Relaxed structures: TiSnS2Se2

In TiSnS2Se2, every Sn atom was replaced by Zr or Hf. Each began in the structure of TiSnS2Se2, and the atoms and the lattice relaxed within its symmetry.

TiZrS2Se2 (P3m1), relaxed in PBE+D3(BJ) (GPAW):
{"group": "P3m1", "cell": {"a": 3.558, "c": 11.559}, "sites": [["S", "1c", "2/3", "1/3", 0.1209], ["S", "1c", "2/3", "1/3", 0.6329], ["Se", "1b", "1/3", "2/3", 0.3588], ["Se", "1b", "1/3", "2/3", 0.8728], ["Ti", "1a", 0, 0, 0.0089], ["Zr", "1a", 0, 0, 0.5058]]}
